CaY2FeO6 (R-3)

CaY2FeO6 was built from SrLa2FeO6 (R-3; itself made from CaLa2FeO6 by substitution) by replacing Sr by Ca, then replacing La by Y.

Structure relaxed by PBEsol in the program VASP. Relaxed separately: the machine-learned potential MACE-MPA-0.

Computing times, on virtual CPUs of a shared server
Method | k-points | One run
PBEsol (VASP) | 7×7×7 | 2.1 min on 8 CPUs
MACE-MPA-0 | n/a | under 1 s on 1 CPU
One run is the wall time to compute the 10-atom cell from scratch, at fixed geometry with those k-points, plus any analysis of its bands, orbitals and charges, which differs between methods.

A machine-learned potential finds that this structure, once disturbed, distorts and gains at least 5 meV per atom. PBEsol often misses the gap of magnetic compounds like this one. The spins were started parallel, and another order may lie lower.

The crystal is trigonal (R-3). Its primitive cell in extended XYZ format, in Å:
10
Lattice="4.3536 2.8354 -1.637 4.3536 0 3.2741 4.3536 -2.8354 -1.637" pbc="T T T"
O 5.456 1.952 -0.385
O 5.456 -0.642 1.883
O 5.456 -1.31 -1.498
O 7.605 -1.952 0.385
O 7.605 1.31 1.498
O 7.605 0.642 -1.883
Fe 0 0 0
Ca 6.53 0 0
Y 10.139 0 0
Y 2.922 0 0

Ca has 6 O at 2.26 Å; Y has 6 O at 2.23 to 2.38 Å; Fe has 6 O at 1.89 Å.

Property | Method and value
Formation energy (eV/atom) | PBEsol gives −2.777
Spin moment per atom (μB) | PBEsol gives 0.20
Volume per atom (Å³) | PBEsol gives 12.12, MACE-MPA-0 gives 13.06
Bulk modulus (GPa) | MACE-MPA-0 gives 83

It has no band gap in PBEsol.

At 0 K, MACE-MPA-0 finds no imaginary vibration in a supercell of 80 atoms.